Relaxed structures: PtCuAl2

In PtCuAl2, every Cu atom was replaced by Ru or Rh. Each began in the structure of PtCuAl2, and the atoms and the lattice relaxed within its symmetry.

PtCuAl2 (I4/mmm), relaxed in rVV10 (VASP):
{"group": "I4/mmm", "cell": {"a": 4.283, "c": 6.233}, "sites": [["Al", "4d", 0, 0.5, 0.25], ["Cu", "2b", 0, 0, 0.5], ["Pt", "2a", 0, 0, 0]]}

PtCuAl2 (I4/mmm), relaxed in vdW-DF2 (VASP):
{"group": "I4/mmm", "cell": {"a": 4.294, "c": 6.482}, "sites": [["Al", "4d", 0, 0.5, 0.25], ["Cu", "2b", 0, 0, 0.5], ["Pt", "2a", 0, 0, 0]]}

PtCuAl2 (I4/mmm), relaxed in r2SCAN (our DFT code):
{"group": "I4/mmm", "cell": {"a": 4.228, "c": 6.122}, "sites": [["Al", "4d", 0, 0.5, 0.25], ["Cu", "2b", 0, 0, 0.5], ["Pt", "2a", 0, 0, 0]]}

PtRuAl2 (Fm-3m), relaxed in PBEsol (our DFT code):
{"group": "Fm-3m", "cell": {"a": 5.998}, "sites": [["Al", "8c", 0.25, 0.25, 0.25], ["Pt", "4a", 0, 0, 0], ["Ru", "4b", 0, 0, 0.5]]}

PtRuAl2 (Fm-3m), relaxed in rVV10 (VASP):
{"group": "Fm-3m", "cell": {"a": 6.099}, "sites": [["Al", "8c", 0.25, 0.25, 0.25], ["Pt", "4a", 0, 0, 0], ["Ru", "4b", 0, 0, 0.5]]}

PtRuAl2 (Fm-3m), relaxed in vdW-DF2 (VASP):
{"group": "Fm-3m", "cell": {"a": 6.175}, "sites": [["Al", "8c", 0.25, 0.25, 0.25], ["Pt", "4a", 0, 0, 0], ["Ru", "4b", 0, 0, 0.5]]}

PtRhAl2 (I4/mmm), relaxed in vdW-DF2 (VASP):
{"group": "I4/mmm", "cell": {"a": 4.172, "c": 6.894}, "sites": [["Al", "4d", 0, 0.5, 0.25], ["Pt", "2a", 0, 0, 0], ["Rh", "2b", 0, 0, 0.5]]}
